Relaxed structures: AgCu8

In AgCu8, one Ag atom in 5 was replaced by Mg or In. All runs used one cell of 45 atoms, in which the atoms and the lattice relaxed.

AgCu8 (I4/mmm), relaxed in r2SCAN:
{"group": "I4/mmm", "cell": {"a": 2.629, "c": 31.581}, "sites": [["Ag", "2a", 0, 0, 0], ["Cu", "4e", 0, 0, 0.117], ["Cu", "4e", 0, 0, 0.2234], ["Cu", "4e", 0, 0, 0.3298], ["Cu", "4e", 0, 0, 0.4361]]}

Mg substituting for Ag in AgCu8 (I4/mmm), 1 in 5, relaxed in r2SCAN:
{"group": "I4/m", "cell": {"a": 5.828, "c": 32.083}, "sites": [["Ag", "8h", 0.1075, 0.3019, 0.5], ["Cu", "4e", 0, 0, 0.1166], ["Cu", "4e", 0, 0, 0.2233], ["Cu", "4e", 0, 0, 0.3298], ["Cu", "4e", 0, 0, 0.4366], ["Cu", "16i", 0.0994, 0.3, 0.1701], ["Cu", "16i", 0.1001, 0.2999, 0.2767], ["Cu", "16i", 0.1002, 0.3011, 0.0638], ["Cu", "16i", 0.1005, 0.2992, 0.383], ["Mg", "2a", 0, 0, 0]]}

Mg substituting for Ag in AgCu8 (I4/mmm), 1 in 5, relaxed in PBEsol:
{"group": "I4/m", "cell": {"a": 5.796, "c": 32.004}, "sites": [["Ag", "8h", 0.1071, 0.3018, 0.5], ["Cu", "4e", 0, 0, 0.1162], ["Cu", "4e", 0, 0, 0.2232], ["Cu", "4e", 0, 0, 0.33], ["Cu", "4e", 0, 0, 0.4371], ["Cu", "16i", 0.0993, 0.3, 0.1699], ["Cu", "16i", 0.1001, 0.2999, 0.2767], ["Cu", "16i", 0.1002, 0.3016, 0.0634], ["Cu", "16i", 0.1007, 0.2991, 0.3834], ["Mg", "2a", 0, 0, 0]]}

In substituting for Ag in AgCu8 (I4/mmm), 1 in 5, relaxed in r2SCAN:
{"group": "I4/m", "cell": {"a": 5.881, "c": 31.782}, "sites": [["Ag", "8h", 0.0978, 0.2992, 0.5], ["Cu", "4e", 0, 0, 0.1177], ["Cu", "4e", 0, 0, 0.2235], ["Cu", "4e", 0, 0, 0.3294], ["Cu", "4e", 0, 0, 0.4354], ["Cu", "16i", 0.0998, 0.2999, 0.3823], ["Cu", "16i", 0.1, 0.3001, 0.2765], ["Cu", "16i", 0.1001, 0.2999, 0.1706], ["Cu", "16i", 0.101, 0.3014, 0.0649], ["In", "2a", 0, 0, 0]]}

In substituting for Ag in AgCu8 (I4/mmm), 1 in 5, relaxed in PBEsol:
{"group": "I4/m", "cell": {"a": 5.847, "c": 31.699}, "sites": [["Ag", "8h", 0.098, 0.2993, 0.5], ["Cu", "4e", 0, 0, 0.1172], ["Cu", "4e", 0, 0, 0.2234], ["Cu", "4e", 0, 0, 0.3296], ["Cu", "4e", 0, 0, 0.436], ["Cu", "16i", 0.1, 0.2997, 0.3826], ["Cu", "16i", 0.1, 0.2999, 0.1703], ["Cu", "16i", 0.1, 0.3001, 0.2766], ["Cu", "16i", 0.1011, 0.3018, 0.0643], ["In", "2a", 0, 0, 0]]}
